Relaxed structures: Y6ScInN8

A uniaxial stress strained Y6ScInN8 along [100]. Positive strain is tensile. Indices refer to the conventional cell of the ordered crystal (P2/m). On the hexagonal axes of the simpler crystal in which Sc and In aren't told apart, [100] is of the type <10-10>. The atoms and the rest of the lattice relaxed, so that the only stress is the imposed one.

Y6ScInN8 (P2/m), -1.6% uniaxial strain along [100], relaxed in r2SCAN (VASP):
{"group": "P2/m", "cell": {"a": 5.833, "b": 3.43, "c": 11.273, "beta": 99.82}, "sites": [["In", "1e", 0.5, 0.5, 0], ["N", "2m", 0.1235, 0, 0.3723], ["N", "2m", 0.3648, 0, 0.119], ["N", "2n", 0.1187, 0.5, 0.8823], ["N", "2n", 0.3754, 0.5, 0.629], ["Sc", "1a", 0, 0, 0], ["Y", "1f", 0, 0.5, 0.5], ["Y", "1g", 0.5, 0, 0.5], ["Y", "2m", 0.2522, 0, 0.7574], ["Y", "2n", 0.2481, 0.5, 0.2433]]}

Y6ScInN8 (P2/m), -1.6% uniaxial strain along [100], relaxed in PBEsol (VASP):
{"group": "P2/m", "cell": {"a": 5.792, "b": 3.404, "c": 11.178, "beta": 99.74}, "sites": [["In", "1e", 0.5, 0.5, 0], ["N", "2m", 0.1235, 0, 0.3724], ["N", "2m", 0.3643, 0, 0.1194], ["N", "2n", 0.1169, 0.5, 0.8821], ["N", "2n", 0.375, 0.5, 0.629], ["Sc", "1a", 0, 0, 0], ["Y", "1f", 0, 0.5, 0.5], ["Y", "1g", 0.5, 0, 0.5], ["Y", "2m", 0.2518, 0, 0.7575], ["Y", "2n", 0.2485, 0.5, 0.2433]]}

Y6ScInN8 (P2/m), -0.8% uniaxial strain along [100], relaxed in r2SCAN (VASP):
{"group": "P2/m", "cell": {"a": 5.881, "b": 3.422, "c": 11.256, "beta": 99.85}, "sites": [["In", "1e", 0.5, 0.5, 0], ["N", "2m", 0.124, 0, 0.3723], ["N", "2m", 0.3662, 0, 0.1187], ["N", "2n", 0.117, 0.5, 0.8821], ["N", "2n", 0.3749, 0.5, 0.629], ["Sc", "1a", 0, 0, 0], ["Y", "1f", 0, 0.5, 0.5], ["Y", "1g", 0.5, 0, 0.5], ["Y", "2m", 0.2515, 0, 0.7575], ["Y", "2n", 0.2487, 0.5, 0.2433]]}

Y6ScInN8 (P2/m), -0.8% uniaxial strain along [100], relaxed in PBEsol (VASP):
{"group": "P2/m", "cell": {"a": 5.839, "b": 3.397, "c": 11.161, "beta": 99.8}, "sites": [["In", "1e", 0.5, 0.5, 0], ["N", "2m", 0.1241, 0, 0.3724], ["N", "2m", 0.3655, 0, 0.1192], ["N", "2n", 0.1153, 0.5, 0.8819], ["N", "2n", 0.3745, 0.5, 0.6291], ["Sc", "1a", 0, 0, 0], ["Y", "1f", 0, 0.5, 0.5], ["Y", "1g", 0.5, 0, 0.5], ["Y", "2m", 0.2512, 0, 0.7577], ["Y", "2n", 0.249, 0.5, 0.2433]]}

Y6ScInN8 (P2/m), +0.8% uniaxial strain along [100], relaxed in r2SCAN (VASP):
{"group": "P2/m", "cell": {"a": 5.975, "b": 3.409, "c": 11.221, "beta": 99.84}, "sites": [["In", "1e", 0.5, 0.5, 0], ["N", "2m", 0.1253, 0, 0.3723], ["N", "2m", 0.3689, 0, 0.1183], ["N", "2n", 0.1135, 0.5, 0.8816], ["N", "2n", 0.3739, 0.5, 0.629], ["Sc", "1a", 0, 0, 0], ["Y", "1f", 0, 0.5, 0.5], ["Y", "1g", 0.5, 0, 0.5], ["Y", "2m", 0.2502, 0, 0.7577], ["Y", "2n", 0.2499, 0.5, 0.2433]]}

Y6ScInN8 (P2/m), +0.8% uniaxial strain along [100], relaxed in PBEsol (VASP):
{"group": "P2/m", "cell": {"a": 5.933, "b": 3.384, "c": 11.125, "beta": 99.84}, "sites": [["In", "1e", 0.5, 0.5, 0], ["N", "2m", 0.1253, 0, 0.3724], ["N", "2m", 0.3682, 0, 0.1188], ["N", "2n", 0.1119, 0.5, 0.8814], ["N", "2n", 0.3736, 0.5, 0.6291], ["Sc", "1a", 0, 0, 0], ["Y", "1f", 0, 0.5, 0.5], ["Y", "1g", 0.5, 0, 0.5], ["Y", "2m", 0.25, 0, 0.7578], ["Y", "2n", 0.2502, 0.5, 0.2433]]}

Y6ScInN8 (P2/m), +1.6% uniaxial strain along [100], relaxed in r2SCAN (VASP):
{"group": "P2/m", "cell": {"a": 6.023, "b": 3.402, "c": 11.204, "beta": 99.79}, "sites": [["In", "1e", 0.5, 0.5, 0], ["N", "2m", 0.126, 0, 0.3724], ["N", "2m", 0.3704, 0, 0.1182], ["N", "2n", 0.1117, 0.5, 0.8813], ["N", "2n", 0.3734, 0.5, 0.6291], ["Sc", "1a", 0, 0, 0], ["Y", "1f", 0, 0.5, 0.5], ["Y", "1g", 0.5, 0, 0.5], ["Y", "2m", 0.2495, 0, 0.7578], ["Y", "2n", 0.2505, 0.5, 0.2433]]}

Y6ScInN8 (P2/m), +1.6% uniaxial strain along [100], relaxed in PBEsol (VASP):
{"group": "P2/m", "cell": {"a": 5.98, "b": 3.378, "c": 11.107, "beta": 99.83}, "sites": [["In", "1e", 0.5, 0.5, 0], ["N", "2m", 0.126, 0, 0.3724], ["N", "2m", 0.3696, 0, 0.1186], ["N", "2n", 0.1101, 0.5, 0.8811], ["N", "2n", 0.3731, 0.5, 0.6291], ["Sc", "1a", 0, 0, 0], ["Y", "1f", 0, 0.5, 0.5], ["Y", "1g", 0.5, 0, 0.5], ["Y", "2m", 0.2494, 0, 0.7579], ["Y", "2n", 0.2507, 0.5, 0.2434]]}

Y6ScInN8 (P2/m), +1.6% uniaxial strain along [100], other dimensions held, relaxed in r2SCAN (VASP):
{"group": "P2/m", "cell": {"a": 6.023, "b": 3.415, "c": 11.244, "beta": 100.01}, "sites": [["In", "1e", 0.5, 0.5, 0], ["N", "2m", 0.1256, 0, 0.3724], ["N", "2m", 0.3695, 0, 0.1184], ["N", "2n", 0.1127, 0.5, 0.8814], ["N", "2n", 0.3737, 0.5, 0.6291], ["Sc", "1a", 0, 0, 0], ["Y", "1f", 0, 0.5, 0.5], ["Y", "1g", 0.5, 0, 0.5], ["Y", "2m", 0.25, 0, 0.7577], ["Y", "2n", 0.2501, 0.5, 0.2434]]}

Y6ScInN8 (P2/m), +1.6% uniaxial strain along [100], other dimensions held, relaxed in PBEsol (VASP):
{"group": "P2/m", "cell": {"a": 5.98, "b": 3.391, "c": 11.148, "beta": 99.99}, "sites": [["In", "1e", 0.5, 0.5, 0], ["N", "2m", 0.1257, 0, 0.3725], ["N", "2m", 0.3689, 0, 0.1188], ["N", "2n", 0.111, 0.5, 0.8812], ["N", "2n", 0.3734, 0.5, 0.6291], ["Sc", "1a", 0, 0, 0], ["Y", "1f", 0, 0.5, 0.5], ["Y", "1g", 0.5, 0, 0.5], ["Y", "2m", 0.2497, 0, 0.7578], ["Y", "2n", 0.2504, 0.5, 0.2434]]}
